TiTaSTe3 (P3m1)

This crystal was built from ZrTaSTe3 (P3m1; itself made from ZrTaTe4 by substitution) by replacing Zr by Ti.

We optimised the atoms and lattice with plane-wave r2SCAN+D3(BJ) in our DFT code, keeping the symmetry. We then ran RPA@r2SCAN (VASP) on the result. For comparison we relaxed it with the hybrid HSE06+D3(BJ) (our DFT code) and rVV10 (our DFT code).

Computing times, on virtual CPUs of a shared AMD EPYC server
Method | k-points | One run
r2SCAN+D3(BJ) (our DFT code) | 12×12×3 | 73 s on 1 CPU
r2SCAN+D3(BJ) (VASP) | 12×12×3 | not given
rVV10 (our DFT code) | 12×12×3 | 57 s on 1 CPU
r2SCAN (our DFT code) | 12×12×3 | 51 s on 1 CPU
MS-PBEl (VASP) | 12×12×3 | not given
HSEsol (our DFT code) | 10×10×3 | 2.8 min on 6 CPUs
HSE06+D3(BJ) (our DFT code) | 10×10×3 | 2.1 min on 6 CPUs
RPA@r2SCAN (VASP) | n/a | not given
PBEsol+DMFT (w2dynamics) | 10×10×2 | not given
One run is the wall time to compute the 6-atom cell from scratch, at fixed geometry with those k-points, plus any analysis of its bands, orbitals and charges, which differs between methods. The RPA's time for a cell covers about twenty starts of its program, on the primitive cell and several k-meshes, which count as one run. DMFT's k-points and times are for primitive cells, which can have fewer atoms, and one run covers its bands and all the iterations of its loop.

The formation energy's elemental references include the S8 molecule. The RPA's numerical error is about 5 meV per atom in a crystal with a clear gap and 15 in one without, or at times three times that, so it doesn't resolve smaller differences. HSE06+D3(BJ) (our DFT code): In tests on layered crystals, this functional made a layer's own lattice about 1% too small, and put the layers about 3% too close. HSE06+D3(BJ) tends to make a metal's bands too wide and its moments too large, so a GGA is often nearer to measurement. The density of states is a broadened average over interpolated bands, and can be 20% or more from the value at the Fermi level itself.

The crystal is trigonal (P3m1). Its primitive cell in POSCAR format:
TiTaSTe3
1.0
1.8153 -3.1442 0
1.8153 3.1442 0
0 0 13.2138
S Ti Te Ta
1 1 3 1
Direct
0.3333 0.6667 0.8762
0 0 0.5089
0.3333 0.6667 0.3756
0.6667 0.3333 0.6423
0.6667 0.3333 0.1189
0 0 0.9781

Formation energy (eV/atom): r2SCAN+D3(BJ) gives −0.783, HSE06+D3(BJ) gives −0.789, rVV10 gives −0.628, RPA@r2SCAN gives −0.754
Volume per atom (Å³): r2SCAN+D3(BJ) gives 25.14, HSE06+D3(BJ) gives 22.76, rVV10 gives 25.99
Density of states at E_F (states/eV per atom): r2SCAN+D3(BJ) gives 0.61, HSE06+D3(BJ) gives 0.48, rVV10 gives 0.69

It has no band gap in r2SCAN+D3(BJ), and the states at the Fermi level are mainly Ta d and Ti d. It has none in HSEsol or HSE06+D3(BJ) either. Local-orbital rev-vdW-DF2 in the program CP2K has no result, as it failed a test of convergence. Dynamical mean-field theory (PBEsol+DMFT in w2dynamics; U = 3.7 eV and J = 0.57 eV on Ti d; a static U of 3 eV on S p and 2 eV on Te p) describes the paramagnet at 600 K. Such results depend on U and J, and some true Mott insulators stay metals. The paramagnet is a Fermi liquid. It has a mass enhancement of 1.1 and no large unscreened d moment.